Relaxed structures: YC

The crystal structure of YC was changed from Cmcm to zinc blende, WC type, NiAs type or rocksalt. The composition was held, and the atoms and the lattice relaxed within each structure's symmetry.

YC (Cmcm), relaxed in SOGGA11 (VASP):
{"group": "Cmcm", "cell": {"a": 3.383, "b": 13.226, "c": 2.953}, "sites": [["C", "4c", 0, 0.4704, 0.75], ["Y", "4c", 0, 0.1143, 0.75]]}

YC (Cmcm), relaxed in optB88-vdW (VASP):
{"group": "Cmcm", "cell": {"a": 3.399, "b": 12.844, "c": 2.941}, "sites": [["C", "4c", 0, 0.4688, 0.75], ["Y", "4c", 0, 0.1194, 0.75]]}

YC (Cmcm), relaxed in r2SCAN+SOC (our DFT code):
{"group": "Cmcm", "cell": {"a": 3.395, "b": 12.988, "c": 2.937}, "sites": [["C", "4c", 0, 0.4692, 0.75], ["Y", "4c", 0, 0.1175, 0.75]]}

YC (Cmcm), relaxed in HISS+SOC (our DFT code):
{"group": "Cmcm", "cell": {"a": 3.364, "b": 13.003, "c": 2.925}, "sites": [["C", "4c", 0, 0.4698, 0.75], ["Y", "4c", 0, 0.1161, 0.75]]}

YC (F-43m), unstable to distortion according to a learned potential, relaxed in r2SCAN (our DFT code):
{"group": "F-43m", "cell": {"a": 5.45}, "sites": [["C", "4d", 0.25, 0.25, 0.75], ["Y", "4a", 0, 0, 0]]}

YC (F-43m), unstable to distortion according to a learned potential, relaxed in PBEsol (our DFT code):
{"group": "F-43m", "cell": {"a": 5.39}, "sites": [["C", "4d", 0.25, 0.25, 0.75], ["Y", "4a", 0, 0, 0]]}

YC (F-43m), unstable to distortion according to a learned potential, relaxed in SOGGA11 (VASP):
{"group": "F-43m", "cell": {"a": 5.44}, "sites": [["C", "4d", 0.25, 0.25, 0.75], ["Y", "4a", 0, 0, 0]]}

YC (F-43m), unstable to distortion according to a learned potential, relaxed in optB88-vdW (VASP):
{"group": "F-43m", "cell": {"a": 5.443}, "sites": [["C", "4d", 0.25, 0.25, 0.75], ["Y", "4a", 0, 0, 0]]}

YC (F-43m), unstable to distortion according to a learned potential, relaxed in r2SCAN+SOC (our DFT code):
{"group": "F-43m", "cell": {"a": 5.449}, "sites": [["C", "4d", 0.25, 0.25, 0.75], ["Y", "4a", 0, 0, 0]]}

YC (F-43m), unstable to distortion according to a learned potential, relaxed in HSE06 (our DFT code):
{"group": "F-43m", "cell": {"a": 5.431}, "sites": [["C", "4d", 0.25, 0.25, 0.75], ["Y", "4a", 0, 0, 0]]}

YC (F-43m), unstable to distortion according to a learned potential, relaxed in HISS+SOC (our DFT code):
{"group": "F-43m", "cell": {"a": 5.434}, "sites": [["C", "4d", 0.25, 0.25, 0.75], ["Y", "4a", 0, 0, 0]]}

YC (P-6m2), relaxed in r2SCAN (our DFT code):
{"group": "P-6m2", "cell": {"a": 3.601, "c": 2.971}, "sites": [["C", "1d", "1/3", "2/3", 0.5], ["Y", "1a", 0, 0, 0]]}

YC (P-6m2), relaxed in PBEsol (our DFT code):
{"group": "P-6m2", "cell": {"a": 3.544, "c": 2.97}, "sites": [["C", "1d", "1/3", "2/3", 0.5], ["Y", "1a", 0, 0, 0]]}

YC (P-6m2), relaxed in SOGGA11 (VASP):
{"group": "P-6m2", "cell": {"a": 3.583, "c": 3.006}, "sites": [["C", "1d", "1/3", "2/3", 0.5], ["Y", "1a", 0, 0, 0]]}

YC (P-6m2), relaxed in optB88-vdW (VASP):
{"group": "P-6m2", "cell": {"a": 3.576, "c": 3.004}, "sites": [["C", "1d", "1/3", "2/3", 0.5], ["Y", "1a", 0, 0, 0]]}

YC (P-6m2), relaxed in r2SCAN+SOC (our DFT code):
{"group": "P-6m2", "cell": {"a": 3.603, "c": 2.967}, "sites": [["C", "1d", "1/3", "2/3", 0.5], ["Y", "1a", 0, 0, 0]]}

YC (P-6m2), relaxed in HSE06 (our DFT code):
{"group": "P-6m2", "cell": {"a": 3.609, "c": 2.94}, "sites": [["C", "1d", "1/3", "2/3", 0.5], ["Y", "1a", 0, 0, 0]]}

YC (P-6m2), relaxed in HISS+SOC (our DFT code):
{"group": "P-6m2", "cell": {"a": 3.641, "c": 2.905}, "sites": [["C", "1d", "1/3", "2/3", 0.5], ["Y", "1a", 0, 0, 0]]}

YC (P63/mmc), relaxed in r2SCAN (our DFT code):
{"group": "P6_3/mmc", "cell": {"a": 3.495, "c": 6.322}, "sites": [["C", "2c", "1/3", "2/3", 0.25], ["Y", "2a", 0, 0, 0]]}

YC (P63/mmc), relaxed in PBEsol (our DFT code):
{"group": "P6_3/mmc", "cell": {"a": 3.457, "c": 6.251}, "sites": [["C", "2c", "1/3", "2/3", 0.25], ["Y", "2a", 0, 0, 0]]}

YC (P63/mmc), relaxed in SOGGA11 (VASP):
{"group": "P6_3/mmc", "cell": {"a": 3.49, "c": 6.345}, "sites": [["C", "2c", "1/3", "2/3", 0.25], ["Y", "2a", 0, 0, 0]]}

YC (P63/mmc), relaxed in optB88-vdW (VASP):
{"group": "P6_3/mmc", "cell": {"a": 3.489, "c": 6.316}, "sites": [["C", "2c", "1/3", "2/3", 0.25], ["Y", "2a", 0, 0, 0]]}

YC (P63/mmc), relaxed in r2SCAN+SOC (our DFT code):
{"group": "P6_3/mmc", "cell": {"a": 3.494, "c": 6.322}, "sites": [["C", "2c", "1/3", "2/3", 0.25], ["Y", "2a", 0, 0, 0]]}

YC (P63/mmc), relaxed in HSE06 (our DFT code):
{"group": "P6_3/mmc", "cell": {"a": 3.478, "c": 6.348}, "sites": [["C", "2c", "1/3", "2/3", 0.25], ["Y", "2a", 0, 0, 0]]}

YC (P63/mmc), relaxed in HISS+SOC (our DFT code):
{"group": "P6_3/mmc", "cell": {"a": 3.475, "c": 6.352}, "sites": [["C", "2c", "1/3", "2/3", 0.25], ["Y", "2a", 0, 0, 0]]}

YC (Fm-3m), relaxed in r2SCAN (our DFT code):
{"group": "Fm-3m", "cell": {"a": 5.087}, "sites": [["C", "4b", 0, 0, 0.5], ["Y", "4a", 0, 0, 0]]}

YC (Fm-3m), relaxed in PBEsol (our DFT code):
{"group": "Fm-3m", "cell": {"a": 5.032}, "sites": [["C", "4b", 0, 0, 0.5], ["Y", "4a", 0, 0, 0]]}

YC (Fm-3m), relaxed in SOGGA11 (VASP):
{"group": "Fm-3m", "cell": {"a": 5.086}, "sites": [["C", "4b", 0, 0, 0.5], ["Y", "4a", 0, 0, 0]]}

YC (Fm-3m), relaxed in optB88-vdW (VASP):
{"group": "Fm-3m", "cell": {"a": 5.077}, "sites": [["C", "4b", 0, 0, 0.5], ["Y", "4a", 0, 0, 0]]}

YC (Fm-3m), relaxed in r2SCAN+SOC (our DFT code):
{"group": "Fm-3m", "cell": {"a": 5.086}, "sites": [["C", "4b", 0, 0, 0.5], ["Y", "4a", 0, 0, 0]]}

YC (Fm-3m), relaxed in HSE06 (our DFT code):
{"group": "Fm-3m", "cell": {"a": 5.076}, "sites": [["C", "4b", 0, 0, 0.5], ["Y", "4a", 0, 0, 0]]}

YC (Fm-3m), relaxed in HISS+SOC (our DFT code):
{"group": "Fm-3m", "cell": {"a": 5.076}, "sites": [["C", "4b", 0, 0, 0.5], ["Y", "4a", 0, 0, 0]]}
